Relaxed structures: In2GaAsSb2

In In2GaAsSb2, every As atom was replaced by N or P. Each began in the structure of In2GaAsSb2, and the atoms and the lattice relaxed within its symmetry.

In2GaPSb2 (P3m1), held on the lattice of In2GaAsSb2, relaxed in PBE:
{"group": "P3m1", "cell": {"a": 4.492, "c": 11.008}, "sites": [["Ga", "1a", 0, 0, 0.0001], ["In", "1b", "1/3", "2/3", 0.3458], ["In", "1c", "2/3", "1/3", 0.6529], ["P", "1c", "2/3", "1/3", 0.4164], ["Sb", "1a", 0, 0, 0.7539], ["Sb", "1b", "1/3", "2/3", 0.0809]]}
